Relaxed structures: TaWN2

Films of TaWN2 with (100) faces were cut to different thicknesses. Each has the bulk's composition, and bare surfaces. Indices refer to the conventional cell of the ordered crystal (Pmn21). On the hexagonal axes of the simpler crystal in which Ta and W aren't told apart, (100) is of the type {11-20}. The in-plane lattice was held at the bulk's, and all atoms relaxed.

TaWN2 (Pmn21), relaxed in PBEsol (Quantum ESPRESSO):
{"group": "Pmn2_1", "cell": {"a": 3.057, "b": 5.143, "c": 6.184}, "sites": [["N", "2a", 0, 0.0897, 0.9672], ["N", "2a", 0, 0.4493, 0.4763], ["Ta", "2a", 0, 0.0849, 0.6418], ["W", "2a", 0, 0.4209, 0.1647]]}

The (100) surface of TaWN2 (Pmn21), 4.6 Å film, relaxed in PBEsol (Quantum ESPRESSO):
12
Lattice="5.1441 0 0 0 6.1838 0 0 0 16.0586" pbc="T T F"
N 2.159 0.208 6.246
N 0.519 3.248 6.461
Ta 0.578 5.212 6.649
W 2.066 2.019 6.82
N 4.601 0.025 8.029
Ta 4.8 2.197 8.029
N 3.21 3.506 8.029
W 2.698 5.363 8.029
W 2.066 2.019 9.239
Ta 0.578 5.212 9.41
N 0.519 3.248 9.598
N 2.159 0.208 9.813

The (100) surface of TaWN2 (Pmn21), 6.1 Å film, relaxed in PBEsol (Quantum ESPRESSO):
16
Lattice="5.1441 0 0 0 6.1838 0 0 0 17.588" pbc="T T F"
N 1.853 0.122 6.541
Ta 0.235 5 6.689
N 3.832 3.427 6.79
N 1.386 3.429 7.021
W 2.541 1.84 7.292
N 4.332 0.374 7.678
W 2.789 4.952 7.672
Ta 5.072 2.499 8.235
Ta 0.072 5.591 9.353
W 2.355 1.86 9.916
N 0.812 3.465 9.91
W 2.603 4.932 10.296
N 3.758 0.337 10.567
N 1.312 0.335 10.798
Ta 4.909 1.908 10.899
N 3.291 3.214 11.047

The (100) surface of TaWN2 (Pmn21), 7.6 Å film, relaxed in PBEsol (Quantum ESPRESSO):
20
Lattice="5.1441 0 0 0 6.1838 0 0 0 19.1173" pbc="T T F"
N 2.198 0.236 6.344
N 0.525 3.214 6.444
Ta 0.68 5.179 6.633
W 2.066 2.073 6.819
N 4.707 0.124 7.824
Ta 4.707 2.185 7.993
W 2.903 5.333 8.037
N 2.957 3.357 8.126
N 2.12 0.124 9.559
W 2.19 2.11 9.559
N 0.417 3.231 9.559
Ta 0.318 5.241 9.559
N 2.957 3.357 10.991
Ta 4.707 2.185 11.125
W 2.903 5.333 11.081
N 4.707 0.124 11.294
W 2.066 2.073 12.298
Ta 0.68 5.179 12.484
N 0.525 3.214 12.673
N 2.198 0.236 12.773

The (100) surface of TaWN2 (Pmn21), 9.2 Å film, relaxed in PBEsol (Quantum ESPRESSO):
24
Lattice="5.1441 0 0 0 6.1838 0 0 0 20.6466" pbc="T T F"
N 2.275 0.241 6.359
N 0.593 3.231 6.422
Ta 0.758 5.189 6.661
W 2.129 2.072 6.824
N 4.764 0.125 7.834
Ta 4.757 2.194 7.949
N 3.063 3.398 8.107
W 2.951 5.376 8.102
W 2.215 2.106 9.49
N 0.454 3.201 9.548
N 2.169 0.145 9.637
Ta 0.388 5.186 9.551
N 2.975 3.237 11.009
N 4.69 0.109 11.098
Ta 4.757 2.094 11.096
W 2.929 5.198 11.157
N 2.082 0.306 12.54
W 2.193 2.285 12.545
Ta 0.387 5.286 12.697
N 0.38 3.217 12.812
W 3.015 5.164 13.823
Ta 4.386 2.097 13.986
N 4.551 0.139 14.225
N 2.869 3.333 14.288
